PbSi4O9 (C2)

This crystal was built from PbGe4O9 (C2) by replacing Ge by Si.

How was it computed?
HSE06: hybrid DFT (our DFT code), gave the structure
r2SCAN: meta-GGA DFT (our DFT code), relaxed for itself
MACE-MPA-0: machine-learned potential, relaxed for itself
r2SCAN+rVV10: meta-GGA DFT (our DFT code), relaxed for itself

Computing times, on virtual CPUs of a shared AMD EPYC server
Method | k-points | One run
HSE06 (our DFT code) | 3×3×4 | 1.8 min on 1 CPU
r2SCAN (our DFT code) | 4×4×6 | 62 s on 1 CPU
r2SCAN+rVV10 (our DFT code) | 4×4×6 | 51 s on 1 CPU
DD-PBE0 (our DFT code) | 3×3×3 | 59 s on 1 CPU
HSE06+BSE (VASP) | 4×4×5 | not given
MACE-MPA-0 | n/a | under 1 s on 1 CPU
One run is the wall time to compute the 14-atom cell from scratch, at fixed geometry with those k-points, plus any analysis of its bands, orbitals and charges, which differs between methods. One run of DD-PBE0 (our DFT code) leaves out the run for its permittivity. Semilocal runs correct the energies, forces and stresses of HSE06 (our DFT code) for a coarse k-mesh, and a single run's time leaves them out. The time of a method with +BSE in its name includes its semilocal bands and screening, but not the run whose gap it borrows.

Spin-orbit coupling is left out of the properties listed below, though the crystal holds Pb. The HSE06 k-mesh is coarse, which can put its gap about 0.05 eV off.

Where are the atoms?
Monoclinic, C2 (No. 5), with a = 7.057 Å, b = 11.111 Å, c = 4.355 Å, β = 114.1°
O 2a (0, 0.2506, 0), 4c (0.387, 0.3097, 0.158), 4c (0.383, 0.0781, 0.154), 4c (0.181, 0.4193, 0.465), 4c (0.276, 0.1915, 0.613)
Si 2a (0, 0.6901, 0), 2b (0, 0.5049, 1/2), 4c (0.216, 0.2886, 0.315)
Pb 2a (0, 0.9985, 0)

Pb has 7 O at 2.44 to 2.80 Å.

What does the calculation predict?
Property | HSE06 | r2SCAN | MACE-MPA-0 | r2SCAN+rVV10
Band gap (eV) | 4.90 | 3.81 | n/a | 3.80
Formation energy (eV/atom) | −2.592 | −2.725 | −2.662 | −2.779
Volume per atom (Å³) | 11.13 | 11.12 | 11.47 | 11.03
Bulk modulus (GPa) | n/a | n/a | 137 | n/a
Shear modulus (GPa) | n/a | n/a | 73 | n/a
Debye temperature from elasticity (K) | n/a | n/a | 572 | n/a
Highest TO phonon at Γ (cm⁻¹) | 1068 | 1065 | 1010 | n/a

In HSE06 the gap is indirect. The hybrid DD-PBE0 in our DFT code disagrees on the band gap, giving 6.13 eV. Excitons were added by the Bethe-Salpeter equation (HSE06+BSE, in VASP), on r2SCAN bands moved rigidly to the gap of HSE06. In tests, such excitons' binding energies lay 10 to 90% above those of published calculations. The ions are held still. In a polar crystal their screening weakens the real binding, at times severalfold if it is well under 1 eV. The equation's k-mesh and limited bands can put its refractive index 5% off, or 10% near the absorption edge. HSE06's gap is often 1 to 3 eV too narrow in a wide-gap crystal, and about 1 eV in a thin film, which puts the excitons too low by as much, and an index up to 15% too high. In HSE06+BSE, the lowest direct exciton's binding energy is 0.86 eV and the mean refractive index at 589 nm is 1.88. The binding energy counts from the smallest direct gap, and that exciton is dark or weak.

What is known of its stability?
At 0 K, HSE06 finds no imaginary vibration at the zone centre.